ZrTiPt2Si2 (Pmc21)

The starting structure is that of ZrPtSi (Pnma), with 1/2 of the Zr replaced by Ti in one ordered arrangement.

Quantum ESPRESSO relaxed the cell in PBE, with GBRV 1.5 ultrasoft PBE pseudopotentials, cutoffs of 45 Ry for the orbitals and 360 Ry for the density, and Gaussian smearing of 0.1 eV. That geometry also served for r2SCAN (GPAW). A copy was also relaxed with the machine-learned potential MACE-MPA-0.

Computing times, on virtual CPUs of a shared server
Method | k-points | One run
PBE (Quantum ESPRESSO) | 8×4×5 | 3.9 min on 8 CPUs
r2SCAN (GPAW) | 8×4×5 | not given
HSEsol (VASP) | 5×3×3 | not given
MACE-MPA-0 | n/a | under 1 s on 1 CPU
One run is the wall time to compute the 12-atom cell from scratch, at fixed geometry with those k-points, plus any analysis of its bands, orbitals and charges, which differs between methods.

The density of states is a broadened average over interpolated bands, and can be 20% or more from the value at the Fermi level itself.

The crystal is orthorhombic, Pmc21 (No. 26), with a = 3.869 Å, b = 7.497 Å, c = 6.524 Å. Its sites are Si 2a (0, 0.120, 0.239), 2b (1/2, 0.634, 0.261); Ti 2b (1/2, 0.072, 0.525); Zr 2a (0, 0.423, 0.473); Pt 2a (0, 0.183, 0.854), 2b (1/2, 0.311, 0.148).

Method | Formation energy (eV/atom) | Volume per atom (Å³) | Bulk modulus (GPa) | Density of states within 0.4 eV of E_F (states/eV per atom)
PBE | −1.079 | 15.77 | n/a | 0.39
MACE-MPA-0 | −1.094 | 15.84 | 192 | n/a
r2SCAN | n/a | n/a | n/a | 0.33

It has no band gap in PBE, and the states at the Fermi level are mainly Ti d and Zr d.

At 0 K, MACE-MPA-0 finds no imaginary vibration in a supercell of 48 atoms.